Tetragonal LaZn2InAs from first principles

The starting structure is that of LaCu2Sn2 (P4/nmm), with Sn replaced by equal parts of In and As and Cu replaced by Zn in one ordered arrangement.

Method
The geometry is from PBE (Quantum ESPRESSO, 60 Ry cutoff) under symmetry constraints. Values from the machine-learned potential MACE-MPA-0 follow a separate relaxation.

Computing times, on virtual CPUs of a shared server
Method | k-points | One run
PBE (Quantum ESPRESSO) | 7×7×4 | 3.5 min on 8 CPUs
MACE-MPA-0 | n/a | under 1 s on 1 CPU
One run is the wall time to compute the 10-atom cell from scratch, at fixed geometry with those k-points, plus any analysis of its bands, orbitals and charges, which differs between methods.

The density of states is a broadened average over interpolated bands, and can be 20% or more from the value at the Fermi level itself.

Structure
{"space_group": "P4/nmm (No. 129, origin choice 1)", "abc_angstrom": [4.707, 4.707, 10.114], "angles": [90, 90, 90], "sites": [["Zn", "2c", 0.5, 0, 0.3939], ["Zn", "2a", 0, 0, 0], ["As", "2b", 0, 0, 0.5], ["In", "2c", 0.5, 0, 0.1369], ["La", "2c", 0, 0.5, 0.2662]]}

Stability
At 0 K, MACE-MPA-0 finds a vibration that is very soft or unstable.

Properties
Property | PBE | MACE-MPA-0
Formation energy (eV/atom) | −0.450 | −0.459
Volume per atom (Å³) | 22.41 | 22.51
Density of states at E_F (states/eV per atom) | 0.40 | n/a

It has no band gap in PBE. PBE in the program GPAW has no result, as it didn't converge within the allowed steps.